Mo2IrNiSi2 (F-43m)

This crystal was modelled from Mo2RuNiSi2 (R3m; itself made from NiSi2 by substitution) by rearranging the Ni and Ru atoms into a pattern of space group F-43m, then replacing Ru by Ir.

r2SCAN: meta-GGA DFT (VASP), gave the structure
PET-OMat-S: machine-learned potential, relaxed for itself

Computing times, on virtual CPUs of a shared Intel Xeon server
Method | k-points | One run
r2SCAN (VASP) | 5×5×5 | not given
PET-OMat-S | n/a | under 1 s on 1 CPU
PBEsol+DMFT (w2dynamics) | 6×6×6 | 20 min on 16 CPUs
One run is the wall time to compute the 24-atom cell from scratch, at fixed geometry with those k-points, plus any analysis of its bands, orbitals and charges, which differs between methods. DMFT's k-points and times are for primitive cells, which can have fewer atoms, and one run covers its bands and all the iterations of its loop.

The properties listed below are for a state with no moment on Ni. The density of states is a broadened average over interpolated bands, and can be 20% or more from the value at the Fermi level itself.

data_Mo2IrNiSi2
_symmetry_space_group_name_H-M 'F-43m'
_symmetry_Int_Tables_number 216
_cell_length_a 11.39
_cell_length_b 11.39
_cell_length_c 11.39
_cell_angle_alpha 90
_cell_angle_beta 90
_cell_angle_gamma 90
loop_
_atom_site_label
_atom_site_fract_x
_atom_site_fract_y
_atom_site_fract_z
Si1 0.0077 0.25 0.25
Si2 0 0 0.5
Si3 0 0 0
Ni1 0.132 0.132 0.132
Ir1 0.1256 0.1256 0.6256
Mo1 0 0 0.2359
Mo2 0.25 0.25 0.25
Mo3 0.25 0.25 0.75

Method | Formation energy (eV/atom) | Volume per atom (Å³) | Bulk modulus (GPa) | Density of states within 0.4 eV of E_F (states/eV per atom)
r2SCAN | −0.115 | 15.39 | n/a | 0.92
PET-OMat-S | −0.090 | 15.65 | 193 | n/a

It has no band gap in r2SCAN, and the states at the Fermi level are mainly Mo d. Dynamical mean-field theory (PBEsol+DMFT in w2dynamics; U = 3.2 eV and J = 0.53 eV on Mo d; U = 8.5 eV and J = 0.93 eV on Ni d) describes the paramagnet at 600 K. Such results depend on U and J. The paramagnet is a Fermi liquid. It has a mass enhancement of 1.2 and no large unscreened d moment.

At 0 K, PET-OMat-S finds no imaginary vibration at the zone centre.